Relaxed structures: InGaAl4N6

In InGaAl4N6, every In atom was replaced by Sc or Y. Each began in the structure of InGaAl4N6, and the atoms and the lattice relaxed within its symmetry.

InGaAl4N6 (Cm), relaxed in PBE (VASP):
{"group": "Cm", "cell": {"a": 16.764, "b": 3.204, "c": 5.202, "beta": 90.2}, "sites": [["Al", "2a", 0.0521, 0.5, 0.0038], ["Al", "2a", 0.2247, 0, 0.0015], ["Al", "2a", 0.3895, 0.5, 0.9985], ["Al", "2a", 0.4407, 0, 0.498], ["Ga", "2a", 0.2828, 0.5, 0.5016], ["In", "2a", 0.1113, 0, 0.5018], ["N", "2a", 0.0426, 0.5, 0.3613], ["N", "2a", 0.1117, 0, 0.9184], ["N", "2a", 0.2312, 0, 0.3662], ["N", "2a", 0.2787, 0.5, 0.8853], ["N", "2a", 0.3918, 0.5, 0.3718], ["N", "2a", 0.443, 0, 0.8718]]}

ScGaAl4N6 (Cm), relaxed in PBE (VASP):
{"group": "Cm", "cell": {"a": 16.748, "b": 3.204, "c": 5.116, "beta": 90.22}, "sites": [["Al", "2a", 0.0524, 0.5, 0.0016], ["Al", "2a", 0.2245, 0, 0], ["Al", "2a", 0.3893, 0.5, 0.9993], ["Al", "2a", 0.4415, 0, 0.4985], ["Ga", "2a", 0.282, 0.5, 0.5002], ["N", "2a", 0.0457, 0.5, 0.3704], ["N", "2a", 0.1114, 0, 0.9097], ["N", "2a", 0.229, 0, 0.3696], ["N", "2a", 0.2788, 0.5, 0.8879], ["N", "2a", 0.3919, 0.5, 0.3757], ["N", "2a", 0.443, 0, 0.8763], ["Sc", "2a", 0.1106, 0, 0.4908]]}
